Relaxed structures: EuAg4In8

One point defect at a time was put into EuAg4In8: In vacancy (site 2 of 4); In vacancy (site 3 of 4). The perfect cell has 26 atoms. Its lattice was held, and the atoms relaxed.

EuAg4In8 (C2/m), spin-polarized, relaxed in PBEsol:
{"group": "C2/m", "cell": {"a": 11.487, "b": 9.86, "c": 5.838, "beta": 119.88}, "sites": [["Ag", "4e", 0.25, 0.25, 0], ["Ag", "4f", 0.25, 0.25, 0.5], ["Eu", "2a", 0, 0, 0], ["In", "4g", 0, 0.3452, 0], ["In", "4h", 0, 0.2143, 0.5], ["In", "4i", 0.155, 0.5, 0.6543], ["In", "4i", 0.214, 0, 0.7152]]}

A neutral In vacancy (site 2 of 4) in EuAg4In8 (C2/m), 26-atom cell, spin-polarized, relaxed in PBEsol:
25
Lattice="4.9299 -4.9973 -2.9483 -4.9299 -4.9973 -2.9483 4.9299 4.9293 -8.728" pbc="T T T"
Ag 2.585 -2.668 -13.166
Ag 7.275 -2.668 -13.166
In 3.455 -0.198 -11.737
In 6.405 -0.198 -11.737
In 4.93 -3.393 -11.648
Ag 2.614 -2.639 -10.194
Ag 7.246 -2.639 -10.194
In 0 -1.745 -8.821
In 2.71 -0.171 -8.786
In 7.15 -0.171 -8.786
Eu 4.93 -5.013 -8.667
In 1.504 -4.934 -8.718
In 4.93 1.777 -8.613
Ag 2.447 -7.496 -7.34
Ag -2.364 -2.501 -7.302
Ag 2.364 -2.501 -7.302
In 4.93 -2.657 -6.106
In 0 -6.56 -5.892
In 0 -3.441 -5.879
In 2.859 -4.995 -5.833
In 3.426 0.063 -5.77
Ag 2.483 -2.498 -4.391
Eu 4.93 -4.884 -3.072
In 0 -2.235 -2.864
In 2.071 0.002 -2.885

A neutral In vacancy (site 3 of 4) in EuAg4In8 (C2/m), 26-atom cell, spin-polarized, relaxed in PBEsol:
25
Lattice="4.9299 -4.9973 -2.9483 -4.9299 -4.9973 -2.9483 4.9299 4.9293 -8.728" pbc="T T T"
Ag 7.295 -2.595 -13.124
In 4.731 -3.426 -11.677
In 6.49 -0.162 -11.533
Ag 2.467 -7.426 -10.264
Ag 2.492 -2.511 -10.211
Ag 7.397 2.326 -10.198
In 1.56 -4.937 -8.929
In 5.1 -1.58 -8.894
In -0.199 -1.674 -8.786
In 2.363 -0.051 -8.757
In 5.1 1.478 -8.62
Ag 2.43 -7.489 -7.356
Ag 2.365 -2.504 -7.339
Ag 2.492 2.409 -7.303
In 2.768 -5.014 -5.867
In -0.021 -3.439 -5.943
In 4.883 -2.769 -5.911
In -0.021 -6.59 -5.791
Eu 0.025 -0.036 -5.703
In 3.463 0.049 -5.75
Ag 2.43 -2.539 -4.379
In -1.467 -5.081 -3.037
In -0.047 -2.262 -2.876
In 2.074 -0.017 -2.919
Eu 0.025 0.002 -0.135
